Trigonal NaLiPbGeCl6 from first principles

This crystal was modelled from Li2PbGeCl6 (R3) by replacing 50% of the Li by Na in an ordered pattern.

How was it computed?
VASP relaxed the cell in PBEsol, with PBE PAW potentials (Li_sv, Na_pv, Cl, Ge_d, Pb_d), a 520 eV cutoff, Gaussian smearing of 0.02 eV. A copy was also relaxed with the hybrid HSE06 (VASP) and the machine-learned potential PET-OMAD-S.

Computing times, on virtual CPUs of a shared Intel Xeon server
Method | k-points | One run
PBEsol (VASP) | 5×5×5 | not given
r2SCAN (GPAW) | 5×5×5 | 3.8 min on 6 CPUs
r2SCANh (VASP) | 3×3×3 | not given
HSE06 (VASP) | 3×3×3 | not given
PET-OMAD-S | n/a | under 1 s on 1 CPU
One run is the wall time to compute the 10-atom cell from scratch, at fixed geometry with those k-points, plus any analysis of its bands, orbitals and charges, which differs between methods. Semilocal runs correct the energies, forces and stresses of HSE06 (VASP) for a coarse k-mesh, and a single run's time leaves them out.

Spin-orbit coupling is left out of the properties listed below, though the crystal holds Pb. The HSE06 k-mesh is coarse, which can put its gap about 0.05 eV off.

Where are the atoms?
The crystal is trigonal (R3). Its primitive cell in POSCAR format:
NaLiPbGeCl6
1.0
3.4676 2.002 6.068
-3.4676 2.002 6.068
0 -4.004 6.068
Na Li Cl Ge Pb
1 1 6 1 1
Direct
0.0079 0.0079 0.0079
0.5183 0.5183 0.5183
0.6123 0.8807 0.2385
0.8807 0.2385 0.6123
0.2385 0.6123 0.8807
0.3821 0.1472 0.701
0.1472 0.701 0.3821
0.701 0.3821 0.1472
0.3235 0.3235 0.3235
0.8143 0.8143 0.8143

What does the calculation predict?
Band gap (eV): PBEsol gives 3.22, HSE06 gives 4.73
Formation energy (eV/atom): PBEsol gives −1.324, HSE06 gives −1.361, PET-OMAD-S gives −1.322
Volume per atom (Å³): PBEsol gives 25.27, HSE06 gives 28.71, PET-OMAD-S gives 25.58
Mean static permittivity: PBEsol gives 17.8

In PBEsol the gap is indirect; the valence edge is mainly Cl p; the conduction edge is mainly Ge p and Pb p.

What is known of its stability?
At 0 K, PBEsol finds no imaginary vibration at the zone centre. Its PBEsol energy of mixing from Li2PbGeCl6 and Na2PbGeCl6 in the R3 structure is +7 meV/atom.